Relaxed structures: C4Cl3CoO4Ge

Hydrostatic pressure was applied to C4Cl3CoO4Ge. The atoms and the lattice relaxed at each pressure.

C4Cl3CoO4Ge (R3), relaxed in r2SCAN+D3(BJ) (our DFT code):
{"group": "R3", "cell": {"a": 9.833, "c": 8.884}, "sites": [["C", "3a", 0, 0, 0.4636], ["C", "9b", 0.0485, 0.1996, 0.2468], ["Cl", "9b", 0.1373, 0.676, 0.5698], ["Co", "3a", 0, 0, 0.2635], ["Ge", "3a", 0, 0, 0.0013], ["O", "3a", 0, 0, 0.5911], ["O", "9b", 0.0056, 0.4197, 0.9032]]}

C4Cl3CoO4Ge (R3), relaxed in HSE06+D3(BJ) (our DFT code):
{"group": "R3", "cell": {"a": 9.903, "c": 8.968}, "sites": [["C", "3a", 0, 0, 0.4604], ["C", "9b", 0.0489, 0.1992, 0.2471], ["Cl", "9b", 0.1403, 0.6777, 0.5706], ["Co", "3a", 0, 0, 0.262], ["Ge", "3a", 0, 0, 0.0032], ["O", "3a", 0, 0, 0.5859], ["O", "9b", 0.0077, 0.422, 0.9048]]}

C4Cl3CoO4Ge (R3), relaxed in optB88-vdW (CP2K):
{"group": "R3", "cell": {"a": 9.762, "c": 8.857}, "sites": [["C", "3a", 0, 0, 0.4664], ["C", "9b", 0.0457, 0.2015, 0.2485], ["Cl", "9b", 0.1321, 0.6756, 0.5649], ["Co", "3a", 0, 0, 0.265], ["Ge", "3a", 0, 0, 0.9975], ["O", "3a", 0, 0, 0.5962], ["O", "9b", 0.0016, 0.4111, 0.9046]]}

C4Cl3CoO4Ge (R3), at 0.5 GPa, relaxed in r2SCAN+D3(BJ) (our DFT code):
{"group": "R3", "cell": {"a": 9.688, "c": 8.754}, "sites": [["C", "3a", 0, 0, 0.4674], ["C", "9b", 0.0484, 0.202, 0.2473], ["Cl", "9b", 0.1348, 0.677, 0.5669], ["Co", "3a", 0, 0, 0.2646], ["Ge", "3a", 0, 0, 0.9993], ["O", "3a", 0, 0, 0.5967], ["O", "9b", 0.0015, 0.4154, 0.9027]]}

C4Cl3CoO4Ge (R3), at 0.5 GPa, relaxed in rVV10 (our DFT code):
{"group": "R3", "cell": {"a": 9.684, "c": 8.786}, "sites": [["C", "3a", 0, 0, 0.4704], ["C", "9b", 0.0478, 0.2051, 0.2488], ["Cl", "9b", 0.1304, 0.6759, 0.5615], ["Co", "3a", 0, 0, 0.2655], ["Ge", "3a", 0, 0, 0.9958], ["O", "3a", 0, 0, 0.6005], ["O", "9b", 0.0792, 0.336, 0.2387]]}

C4Cl3CoO4Ge (R3), at 0.5 GPa, relaxed in r2SCAN+rVV10 (our DFT code):
{"group": "R3", "cell": {"a": 9.633, "c": 8.708}, "sites": [["C", "3a", 0, 0, 0.469], ["C", "9b", 0.0483, 0.2031, 0.2475], ["Cl", "9b", 0.1332, 0.6764, 0.5657], ["Co", "3a", 0, 0, 0.2652], ["Ge", "3a", 0, 0, 0.9989], ["O", "3a", 0, 0, 0.5991], ["O", "9b", 0.0803, 0.3336, 0.2357]]}

C4Cl3CoO4Ge (R3), at 0.5 GPa, relaxed in HSE06+D3(BJ) (our DFT code):
{"group": "R3", "cell": {"a": 9.736, "c": 8.823}, "sites": [["C", "3a", 0, 0, 0.4646], ["C", "9b", 0.0487, 0.2019, 0.2477], ["Cl", "9b", 0.1368, 0.6774, 0.5671], ["Co", "3a", 0, 0, 0.2632], ["Ge", "3a", 0, 0, 0.0009], ["O", "3a", 0, 0, 0.592], ["O", "9b", 0.003, 0.417, 0.9046]]}

C4Cl3CoO4Ge (R3), at 0.5 GPa, relaxed in optB88-vdW (CP2K):
{"group": "R3", "cell": {"a": 9.636, "c": 8.745}, "sites": [["C", "3a", 0, 0, 0.4711], ["C", "9b", 0.0468, 0.2039, 0.2488], ["Cl", "9b", 0.1296, 0.6757, 0.5634], ["Co", "3a", 0, 0, 0.2671], ["Ge", "3a", 0, 0, 0.9968], ["O", "3a", 0, 0, 0.6025], ["O", "9b", 0.078, 0.3357, 0.2349]]}

C4Cl3CoO4Ge (R3), at 1 GPa, relaxed in r2SCAN+D3(BJ) (our DFT code):
{"group": "R3", "cell": {"a": 9.576, "c": 8.664}, "sites": [["C", "3a", 0, 0, 0.47], ["C", "9b", 0.0482, 0.2039, 0.2477], ["Cl", "9b", 0.1322, 0.6765, 0.5648], ["Co", "3a", 0, 0, 0.2654], ["Ge", "3a", 0, 0, 0.9979], ["O", "3a", 0, 0, 0.6006], ["O", "9b", 0.0802, 0.335, 0.2359]]}

C4Cl3CoO4Ge (R3), at 1 GPa, relaxed in rVV10 (our DFT code):
{"group": "R3", "cell": {"a": 9.584, "c": 8.706}, "sites": [["C", "3a", 0, 0, 0.4726], ["C", "9b", 0.0475, 0.2067, 0.2491], ["Cl", "9b", 0.128, 0.6753, 0.5597], ["Co", "3a", 0, 0, 0.2661], ["Ge", "3a", 0, 0, 0.9946], ["O", "3a", 0, 0, 0.6038], ["O", "9b", 0.0786, 0.3387, 0.2385]]}

C4Cl3CoO4Ge (R3), at 1 GPa, relaxed in r2SCAN+rVV10 (our DFT code):
{"group": "R3", "cell": {"a": 9.531, "c": 8.627}, "sites": [["C", "3a", 0, 0, 0.4713], ["C", "9b", 0.0481, 0.2048, 0.2479], ["Cl", "9b", 0.1308, 0.676, 0.5638], ["Co", "3a", 0, 0, 0.2658], ["Ge", "3a", 0, 0, 0.9976], ["O", "3a", 0, 0, 0.6026], ["O", "9b", 0.0798, 0.3364, 0.2355]]}

C4Cl3CoO4Ge (R3), at 1 GPa, relaxed in HSE06+D3(BJ) (our DFT code):
{"group": "R3", "cell": {"a": 9.614, "c": 8.722}, "sites": [["C", "3a", 0, 0, 0.4675], ["C", "9b", 0.0484, 0.2039, 0.2481], ["Cl", "9b", 0.1339, 0.6766, 0.5648], ["Co", "3a", 0, 0, 0.264], ["Ge", "3a", 0, 0, 0.9994], ["O", "3a", 0, 0, 0.5963], ["O", "9b", 0.0801, 0.3337, 0.2377]]}

C4Cl3CoO4Ge (R3), at 1 GPa, relaxed in optB88-vdW (CP2K):
{"group": "R3", "cell": {"a": 9.549, "c": 8.691}, "sites": [["C", "3a", 0, 0, 0.4723], ["C", "9b", 0.047, 0.2054, 0.249], ["Cl", "9b", 0.1276, 0.6754, 0.5624], ["Co", "3a", 0, 0, 0.2673], ["Ge", "3a", 0, 0, 0.9962], ["O", "3a", 0, 0, 0.6044], ["O", "9b", 0.0783, 0.3382, 0.2348]]}

C4Cl3CoO4Ge (R3), at 1.5 GPa, relaxed in r2SCAN+D3(BJ) (our DFT code):
{"group": "R3", "cell": {"a": 9.487, "c": 8.593}, "sites": [["C", "3a", 0, 0, 0.472], ["C", "9b", 0.0481, 0.2053, 0.2479], ["Cl", "9b", 0.1301, 0.676, 0.5632], ["Co", "3a", 0, 0, 0.266], ["Ge", "3a", 0, 0, 0.9968], ["O", "3a", 0, 0, 0.6037], ["O", "9b", 0.0797, 0.3375, 0.2357]]}

C4Cl3CoO4Ge (R3), at 1.5 GPa, relaxed in rVV10 (our DFT code):
{"group": "R3", "cell": {"a": 9.501, "c": 8.641}, "sites": [["C", "3a", 0, 0, 0.4744], ["C", "9b", 0.0473, 0.208, 0.2493], ["Cl", "9b", 0.1259, 0.6747, 0.5583], ["Co", "3a", 0, 0, 0.2665], ["Ge", "3a", 0, 0, 0.9937], ["O", "3a", 0, 0, 0.6065], ["O", "9b", 0.078, 0.341, 0.2384]]}

C4Cl3CoO4Ge (R3), at 1.5 GPa, relaxed in r2SCAN+rVV10 (our DFT code):
{"group": "R3", "cell": {"a": 9.448, "c": 8.561}, "sites": [["C", "3a", 0, 0, 0.4732], ["C", "9b", 0.0479, 0.2062, 0.2481], ["Cl", "9b", 0.1288, 0.6755, 0.5623], ["Co", "3a", 0, 0, 0.2664], ["Ge", "3a", 0, 0, 0.9966], ["O", "3a", 0, 0, 0.6054], ["O", "9b", 0.0794, 0.3388, 0.2354]]}

C4Cl3CoO4Ge (R3), at 1.5 GPa, relaxed in HSE06+D3(BJ) (our DFT code):
{"group": "R3", "cell": {"a": 9.517, "c": 8.642}, "sites": [["C", "3a", 0, 0, 0.4697], ["C", "9b", 0.0482, 0.2055, 0.2484], ["Cl", "9b", 0.1315, 0.676, 0.563], ["Co", "3a", 0, 0, 0.2647], ["Ge", "3a", 0, 0, 0.9981], ["O", "3a", 0, 0, 0.5997], ["O", "9b", 0.0797, 0.3364, 0.2375]]}

C4Cl3CoO4Ge (R3), at 1.5 GPa, relaxed in optB88-vdW (CP2K):
{"group": "R3", "cell": {"a": 9.465, "c": 8.638}, "sites": [["C", "3a", 0, 0, 0.472], ["C", "9b", 0.0458, 0.2067, 0.2493], ["Cl", "9b", 0.125, 0.6738, 0.5598], ["Co", "3a", 0, 0, 0.2661], ["Ge", "3a", 0, 0, 0.9942], ["O", "3a", 0, 0, 0.6048], ["O", "9b", 0.076, 0.3405, 0.2381]]}

C4Cl3CoO4Ge (R3), at 2 GPa, relaxed in r2SCAN+D3(BJ) (our DFT code):
{"group": "R3", "cell": {"a": 9.413, "c": 8.533}, "sites": [["C", "3a", 0, 0, 0.4736], ["C", "9b", 0.0479, 0.2065, 0.2481], ["Cl", "9b", 0.1282, 0.6755, 0.5619], ["Co", "3a", 0, 0, 0.2664], ["Ge", "3a", 0, 0, 0.9959], ["O", "3a", 0, 0, 0.6062], ["O", "9b", 0.0794, 0.3396, 0.2356]]}

C4Cl3CoO4Ge (R3), at 2 GPa, relaxed in rVV10 (our DFT code):
{"group": "R3", "cell": {"a": 9.433, "c": 8.585}, "sites": [["C", "3a", 0, 0, 0.4759], ["C", "9b", 0.0471, 0.2091, 0.2494], ["Cl", "9b", 0.1243, 0.6744, 0.5571], ["Co", "3a", 0, 0, 0.2669], ["Ge", "3a", 0, 0, 0.9929], ["O", "3a", 0, 0, 0.6088], ["O", "9b", 0.0776, 0.3429, 0.2383]]}

C4Cl3CoO4Ge (R3), at 2 GPa, relaxed in r2SCAN+rVV10 (our DFT code):
{"group": "R3", "cell": {"a": 9.379, "c": 8.505}, "sites": [["C", "3a", 0, 0, 0.4747], ["C", "9b", 0.0478, 0.2073, 0.2483], ["Cl", "9b", 0.1271, 0.6751, 0.5611], ["Co", "3a", 0, 0, 0.2668], ["Ge", "3a", 0, 0, 0.9957], ["O", "3a", 0, 0, 0.6077], ["O", "9b", 0.079, 0.3407, 0.2353]]}

C4Cl3CoO4Ge (R3), at 2 GPa, relaxed in HSE06+D3(BJ) (our DFT code):
{"group": "R3", "cell": {"a": 9.437, "c": 8.576}, "sites": [["C", "3a", 0, 0, 0.4716], ["C", "9b", 0.048, 0.2067, 0.2486], ["Cl", "9b", 0.1295, 0.6754, 0.5615], ["Co", "3a", 0, 0, 0.2652], ["Ge", "3a", 0, 0, 0.9972], ["O", "3a", 0, 0, 0.6025], ["O", "9b", 0.0792, 0.3386, 0.2373]]}
